Relaxed structures: AgFeO2

The amount of Mn in AgFeO2 was varied, by putting it in place of one Fe atom in cells of 28 and 16 atoms. In each cell the atoms and the lattice relaxed.

AgFeO2 (R-3m), spin-polarized, relaxed in PBEsol (VASP):
{"group": "R-3m", "cell": {"a": 2.82, "c": 18.836}, "sites": [["Ag", "3a", 0, 0, 0], ["Fe", "3b", 0, 0, 0.5], ["O", "6c", 0, 0, 0.1136]]}

Mn substituting for Fe in AgFeO2 (R-3m), 14.3% Mn, spin-polarized, relaxed in PBEsol (VASP):
{"group": "R-3", "cell": {"a": 7.464, "c": 18.885}, "sites": [["Ag", "3a", 0, 0, 0], ["Ag", "18f", 0.0477, 0.2384, 0.6671], ["Fe", "18f", 0.047, 0.2372, 0.1666], ["Mn", "3b", 0, 0, 0.5], ["O", "6c", 0, 0, 0.1134], ["O", "18f", 0.0472, 0.2378, 0.7803], ["O", "18f", 0.0476, 0.2382, 0.5536]]}

Mn substituting for Fe in AgFeO2 (R-3m), 25% Mn, spin-polarized, relaxed in PBEsol (VASP):
{"group": "R-3m", "cell": {"a": 5.642, "c": 18.932}, "sites": [["Ag", "3b", 0, 0, 0.5], ["Ag", "9d", 0, 0.5, 0.5], ["Fe", "9e", 0, 0.5, 0], ["Mn", "3a", 0, 0, 0], ["O", "6c", 0, 0, 0.3865], ["O", "18h", 0, 0.5, 0.6132]]}
